Relaxed structures: ScPt2Sn

One point defect at a time was put into ScPt2Sn: Sc interstitial; Pt interstitial; O interstitial. The perfect cell has 32 atoms. Its lattice was held, and the atoms relaxed.

A neutral Sc interstitial in ScPt2Sn (P63/mmc), 32-atom cell, relaxed in r2SCAN:
{"group": "P-6m2", "cell": {"a": 8.894, "c": 8.708}, "sites": [["Pt", "2g", 0, 0, 0.1616], ["Pt", "2i", "2/3", "1/3", 0.3357], ["Pt", "6n", 0.1736, 0.3472, 0.3419], ["Pt", "6n", 0.5036, 0.0072, 0.1606], ["Sc", "1b", 0, 0, 0.5], ["Sc", "1d", "1/3", "2/3", 0.5], ["Sc", "1e", "2/3", "1/3", 0], ["Sc", "3j", 0.1587, 0.3175, 0], ["Sc", "3k", 0.5165, 0.0331, 0.5], ["Sn", "2h", "1/3", "2/3", 0.1748], ["Sn", "6n", 0.3282, 0.1641, 0.2478]]}

A neutral Sc interstitial in ScPt2Sn (P63/mmc), 32-atom cell, relaxed in PBEsol:
{"group": "Amm2", "cell": {"a": 8.605, "b": 8.87, "c": 15.363}, "sites": [["Pt", "4c", 0.1612, 0, 0.1687], ["Pt", "4c", 0.1621, 0, 0.6652], ["Pt", "4c", 0.3356, 0, 0.3319], ["Pt", "4c", 0.3412, 0, 0.8388], ["Pt", "8f", 0.1612, 0.2447, 0.4134], ["Pt", "8f", 0.3412, 0.2395, 0.0784], ["Sc", "2a", 0, 0, 0.3319], ["Sc", "2a", 0, 0, 0.8239], ["Sc", "2b", 0.5, 0, 0.1811], ["Sc", "2b", 0.5, 0, 0.6652], ["Sc", "2b", 0.5, 0, 0.9985], ["Sc", "4d", 0, 0.2381, 0.5858], ["Sc", "4e", 0.5, 0.2261, 0.4072], ["Sn", "4c", 0.1738, 0, 0.9985], ["Sn", "4c", 0.2484, 0, 0.5011], ["Sn", "8f", 0.2482, 0.2462, 0.7472]]}

A neutral Pt interstitial in ScPt2Sn (P63/mmc), 32-atom cell, relaxed in r2SCAN:
{"group": "P-6m2", "cell": {"a": 8.894, "c": 8.708}, "sites": [["Pt", "1f", "2/3", "1/3", 0.5], ["Pt", "2g", 0, 0, 0.3382], ["Pt", "2h", "1/3", "2/3", 0.1614], ["Pt", "6n", 0.3267, 0.1634, 0.1596], ["Pt", "6n", 0.5014, 0.0029, 0.3412], ["Sc", "1a", 0, 0, 0], ["Sc", "1d", "1/3", "2/3", 0.5], ["Sc", "3j", 0.011, 0.5055, 0], ["Sc", "3k", 0.3169, 0.1584, 0.5], ["Sn", "2i", "2/3", "1/3", 0.1968], ["Sn", "6n", 0.1676, 0.3352, 0.2525]]}

A neutral Pt interstitial in ScPt2Sn (P63/mmc), 32-atom cell, relaxed in PBEsol:
{"group": "P-6m2", "cell": {"a": 8.87, "c": 8.605}, "sites": [["Pt", "1b", 0, 0, 0.5], ["Pt", "2h", "1/3", "2/3", 0.3378], ["Pt", "2i", "2/3", "1/3", 0.1622], ["Pt", "6n", 0.1701, 0.3402, 0.1602], ["Pt", "6n", 0.3285, 0.1642, 0.3407], ["Sc", "1c", "1/3", "2/3", 0], ["Sc", "1f", "2/3", "1/3", 0.5], ["Sc", "3j", 0.3449, 0.1725, 0], ["Sc", "3k", 0.175, 0.35, 0.5], ["Sn", "2g", 0, 0, 0.1926], ["Sn", "6n", 0.5012, 0.0023, 0.2531]]}

A neutral O interstitial in ScPt2Sn (P63/mmc), 32-atom cell, relaxed in r2SCAN:
{"group": "Amm2", "cell": {"a": 8.708, "b": 8.894, "c": 15.404}, "sites": [["O", "2b", 0.5, 0, 0.9285], ["Pt", "4c", 0.1574, 0, 0.1694], ["Pt", "4c", 0.1597, 0, 0.668], ["Pt", "4c", 0.3256, 0, 0.8238], ["Pt", "4c", 0.3418, 0, 0.3361], ["Pt", "8f", 0.1607, 0.2498, 0.4177], ["Pt", "8f", 0.3393, 0.2485, 0.0843], ["Sc", "2a", 0, 0, 0.3348], ["Sc", "2a", 0, 0, 0.8303], ["Sc", "2b", 0.5, 0, 0.1643], ["Sc", "2b", 0.5, 0, 0.6618], ["Sc", "4d", 0, 0.2413, 0.5855], ["Sc", "4e", 0.5, 0.2341, 0.9236], ["Sn", "4c", 0.2242, 0, 0.0031], ["Sn", "4c", 0.2503, 0, 0.5014], ["Sn", "8f", 0.2538, 0.2438, 0.2505]]}

A neutral O interstitial in ScPt2Sn (P63/mmc), 32-atom cell, relaxed in PBEsol:
{"group": "Amm2", "cell": {"a": 8.605, "b": 8.87, "c": 15.363}, "sites": [["O", "2b", 0.5, 0, 0.9307], ["Pt", "4c", 0.1581, 0, 0.1695], ["Pt", "4c", 0.1605, 0, 0.6683], ["Pt", "4c", 0.3285, 0, 0.8248], ["Pt", "4c", 0.3412, 0, 0.3361], ["Pt", "8f", 0.1612, 0.2493, 0.4173], ["Pt", "8f", 0.3389, 0.2483, 0.0842], ["Sc", "2a", 0, 0, 0.3347], ["Sc", "2a", 0, 0, 0.8299], ["Sc", "2b", 0.5, 0, 0.1636], ["Sc", "2b", 0.5, 0, 0.6617], ["Sc", "4d", 0, 0.2411, 0.5857], ["Sc", "4e", 0.5, 0.2346, 0.9231], ["Sn", "4c", 0.2207, 0, 0.0028], ["Sn", "4c", 0.2512, 0, 0.5014], ["Sn", "8f", 0.254, 0.2444, 0.2504]]}
